Relaxed structures: CaSrHf2O6

In CaSrHf2O6, every Hf atom was replaced by Ti, Zr or Sn. Each began in the structure of CaSrHf2O6, and the atoms and the lattice relaxed within its symmetry.

CaSrTi2O6 (Pmm2), held on the lattice of CaSrHf2O6, relaxed in PBE:
{"group": "Pmm2", "cell": {"a": 4.117, "b": 8.234, "c": 4.218}, "sites": [["Ca", "1c", 0.5, 0, 0.2602], ["O", "1a", 0, 0, 0.9817], ["O", "1b", 0, 0.5, 0.9675], ["O", "2g", 0, 0.2562, 0.4818], ["O", "2h", 0.5, 0.2481, 0.9741], ["Sr", "1d", 0.5, 0.5, 0.3643], ["Ti", "2g", 0, 0.2522, 0.8973]]}
